Sb4AlP5 (R3m)

Sb4AlP5 was derived from In4AlP5 (R3m; itself made from InP by substitution) by replacing In by Sb.

Method
The geometry is from PBE (VASP, 450 eV cutoff) under symmetry constraints. Single-point runs followed with the hybrid HSEsol (VASP) and r2SCAN (VASP).

Computing times, on virtual CPUs of a shared server
Method | k-points | One run
PBE (VASP) | 7×7×7 | 3.9 min on 2 CPUs
r2SCAN (VASP) | 7×7×7 | 43 min on 2 CPUs
HSEsol (VASP) | 4×4×4 | 10 min on 16 CPUs
One run is the wall time to compute the 10-atom cell from scratch, at fixed geometry with those k-points, plus any analysis of its bands, orbitals and charges, which differs between methods.

An atom moved by 0.8 Å as the cell relaxed, so its bonds may not be those that it was built with. The cell's proportions changed by 69% as it relaxed. A machine-learned potential finds that this structure, once disturbed, distorts and gains at least 83 meV per atom. The formation energy's elemental references include orthorhombic P.

Structure
The crystal is trigonal, R3m (No. 160, hexagonal axes), with a = 3.800 Å, c = 78.640 Å. Its sites are Al 3a (0, 0, 0.6042); P 3a (0, 0, 0.0425), 3a (0, 0, 0.4512), 3a (0, 0, 0.8590), 3a (0, 0, 0.2629), 3a (0, 0, 0.6361); Sb 3a (0, 0, 0.9873), 3a (0, 0, 0.3939), 3a (0, 0, 0.8026), 3a (0, 0, 0.2104). Al has 4 P at 2.28 to 2.51 Å; Sb has 3 P at 2.60 to 2.61 Å.

Properties
Property | Method and value
Band gap (eV) | PBE gives 0.19, HSEsol gives 0.58, r2SCAN gives 0.27
Formation energy (eV/atom) | PBE gives 0.060
Volume per atom (Å³) | PBE gives 32.77

The machine-learned potential SevenNet-0+D3(BJ) has no result, as it relaxes the crystal to another structure.

Stability
In PBE it is unstable against its elements.